Relaxed structures: Hg4SSe2Te

The Se and Te atoms of Hg4SSe2Te were arranged in different patterns on the sites that they share. All patterns used one cell of 16 atoms with 6 of these sites, and the atoms and the lattice relaxed.

Hg4SSe2Te (I-42m), relaxed in r2SCAN (VASP):
{"group": "I-42m", "cell": {"a": 6.23, "c": 24.862}, "sites": [["Hg", "8i", 0.2361, 0.2361, 0.8061], ["Hg", "8i", 0.247, 0.247, 0.0622], ["S", "4d", 0, 0.5, 0.25], ["Se", "4c", 0, 0.5, 0], ["Se", "4e", 0, 0, 0.1264], ["Te", "4e", 0, 0, 0.37]]}

Hg4SSe2Te (I-42m), relaxed in PBEsol (VASP):
{"group": "I-42m", "cell": {"a": 6.177, "c": 24.67}, "sites": [["Hg", "8i", 0.2372, 0.2372, 0.806], ["Hg", "8i", 0.2459, 0.2459, 0.0622], ["S", "4d", 0, 0.5, 0.25], ["Se", "4c", 0, 0.5, 0], ["Se", "4e", 0, 0, 0.1266], ["Te", "4e", 0, 0, 0.3703]]}

Hg4SSe2Te (C2), relaxed in PBEsol (VASP):
{"group": "C2", "cell": {"a": 8.741, "b": 24.607, "c": 6.178, "beta": 134.95}, "sites": [["Hg", "4c", 0.2341, 0.3079, 0.986], ["Hg", "4c", 0.2343, 0.6964, 0.4816], ["Hg", "4c", 0.2343, 0.9316, 0.4837], ["Hg", "4c", 0.2488, 0.5641, 0.9777], ["S", "2a", 0, 0.2493, 0], ["S", "2a", 0, 0.7554, 0], ["Se", "2a", 0, 0.9976, 0], ["Se", "2b", 0, 0.3721, 0.5], ["Se", "2b", 0, 0.6309, 0.5], ["Se", "2b", 0, 0.8671, 0.5], ["Te", "2a", 0, 0.4981, 0], ["Te", "2b", 0, 0.1295, 0.5]]}

Hg4SSe2Te (Pmm2), relaxed in PBEsol (VASP):
{"group": "Pmm2", "cell": {"a": 4.375, "b": 4.376, "c": 12.298}, "sites": [["Hg", "1b", 0, 0.5, 0.3968], ["Hg", "1b", 0, 0.5, 0.867], ["Hg", "1c", 0.5, 0, 0.1156], ["Hg", "1c", 0.5, 0, 0.6204], ["S", "1a", 0, 0, 0.5092], ["Se", "1a", 0, 0, 0.9911], ["Se", "1d", 0.5, 0.5, 0.7438], ["Te", "1d", 0.5, 0.5, 0.2561]]}
